Relaxed structures: InSbSe4

In InSbSe4, every Se atom was replaced by S or Te. Each began in the structure of InSbSe4, and the atoms and the lattice relaxed within its symmetry.

InSbSe4 (P-1), relaxed in PBEsol:
{"group": "P-1", "cell": {"a": 8.175, "b": 9.218, "c": 9.506, "alpha": 110.38, "beta": 107.35, "gamma": 101.35}, "sites": [["In", "2i", 0.0567, 0.3242, 0.3821], ["In", "2i", 0.2012, 0.9394, 0.1263], ["Sb", "2i", 0.3228, 0.5772, 0.8826], ["Sb", "2i", 0.4179, 0.1744, 0.6119], ["Se", "2i", 0.0245, 0.6012, 0.3518], ["Se", "2i", 0.0747, 0.0266, 0.364], ["Se", "2i", 0.1725, 0.2224, 0.0963], ["Se", "2i", 0.2193, 0.645, 0.1283], ["Se", "2i", 0.288, 0.8513, 0.8603], ["Se", "2i", 0.2946, 0.2486, 0.9001], ["Se", "2i", 0.427, 0.4831, 0.5901], ["Se", "2i", 0.4462, 0.8768, 0.6129]]}

InSbS4 (P-1), held on the lattice of InSbSe4, relaxed in PBEsol:
{"group": "P-1", "cell": {"a": 8.173, "b": 9.217, "c": 9.505, "alpha": 110.39, "beta": 107.34, "gamma": 101.36}, "sites": [["In", "2i", 0.0594, 0.3302, 0.3873], ["In", "2i", 0.2284, 0.9516, 0.1308], ["S", "2i", 0.0036, 0.5833, 0.3501], ["S", "2i", 0.0919, 0.0482, 0.3491], ["S", "2i", 0.1847, 0.206, 0.0844], ["S", "2i", 0.2309, 0.6722, 0.1232], ["S", "2i", 0.27, 0.8392, 0.8519], ["S", "2i", 0.2916, 0.2488, 0.9309], ["S", "2i", 0.4295, 0.4731, 0.5667], ["S", "2i", 0.447, 0.8879, 0.6052], ["Sb", "2i", 0.3171, 0.5949, 0.8877], ["Sb", "2i", 0.4076, 0.1664, 0.5915]]}
